Relaxed structures: Fe2CoPd

Biaxial strain was applied to Fe2CoPd in the (001) plane. Positive strain is tensile. Indices refer to the conventional cell of the ordered crystal (Cmmm). The atoms and the rest of the lattice relaxed, so that the only stress is the imposed one.

Fe2CoPd (Cmmm), spin-polarized, relaxed in PBEsol (VASP):
{"group": "Cmmm", "cell": {"a": 5.575, "b": 12.799, "c": 2.715}, "sites": [["Co", "4j", 0, 0.1366, 0.5], ["Fe", "4e", 0.25, 0.25, 0], ["Fe", "4g", 0.2029, 0, 0], ["Pd", "4j", 0, 0.3844, 0.5]]}

Fe2CoPd (Cmmm), +0.5% biaxial strain in the (001) plane, spin-polarized, relaxed in PBEsol (VASP):
{"group": "Cmmm", "cell": {"a": 5.604, "b": 12.858, "c": 2.703}, "sites": [["Co", "4j", 0, 0.1367, 0.5], ["Fe", "4e", 0.25, 0.25, 0], ["Fe", "4g", 0.2025, 0, 0], ["Pd", "4j", 0, 0.3845, 0.5]]}

Fe2CoPd (Cmmm), +1% biaxial strain in the (001) plane, spin-polarized, relaxed in PBEsol (VASP):
{"group": "Cmmm", "cell": {"a": 5.632, "b": 12.922, "c": 2.691}, "sites": [["Co", "4j", 0, 0.1369, 0.5], ["Fe", "4e", 0.25, 0.25, 0], ["Fe", "4g", 0.202, 0, 0], ["Pd", "4j", 0, 0.3845, 0.5]]}

Fe2CoPd (Cmmm), +1.5% biaxial strain in the (001) plane, spin-polarized, relaxed in PBEsol (VASP):
{"group": "Cmmm", "cell": {"a": 5.66, "b": 12.986, "c": 2.68}, "sites": [["Co", "4j", 0, 0.1369, 0.5], ["Fe", "4e", 0.25, 0.25, 0], ["Fe", "4g", 0.2016, 0, 0], ["Pd", "4j", 0, 0.3846, 0.5]]}

Fe2CoPd (Cmmm), +1.5% biaxial strain in the (001) plane, other dimensions held, spin-polarized, relaxed in PBEsol (VASP):
{"group": "Cmmm", "cell": {"a": 5.66, "b": 12.986, "c": 2.715}, "sites": [["Co", "4j", 0, 0.137, 0.5], ["Fe", "4e", 0.25, 0.25, 0], ["Fe", "4g", 0.2019, 0, 0], ["Pd", "4j", 0, 0.3843, 0.5]]}
